Relaxed structures: GeSiO4

In GeSiO4, one Ge atom in 4 was replaced by Al or In. All runs used one cell of 24 atoms, in which the atoms and the lattice relaxed.

In substituting for Ge in GeSiO4 (C2221), 1 in 4, spin-polarized, relaxed in PBEsol (VASP):
{"group": "C2", "cell": {"a": 15.926, "b": 7.188, "c": 7.237, "beta": 116.77}, "sites": [["Ge", "2a", 0, 0.4414, 0], ["Ge", "4c", 0.249, 0.3116, 0.7516], ["In", "2b", 0, 0.9326, 0.5], ["O", "4c", 0.0267, 0.5842, 0.2159], ["O", "4c", 0.0357, 0.0952, 0.7504], ["O", "4c", 0.1042, 0.3188, 0.0673], ["O", "4c", 0.1172, 0.7821, 0.557], ["O", "4c", 0.1481, 0.4186, 0.5636], ["O", "4c", 0.1591, 0.9673, 0.1232], ["O", "4c", 0.2154, 0.6439, 0.3729], ["O", "4c", 0.2218, 0.1914, 0.926], ["Si", "4c", 0.1268, 0.609, 0.4251], ["Si", "4c", 0.1292, 0.1408, 0.959]]}
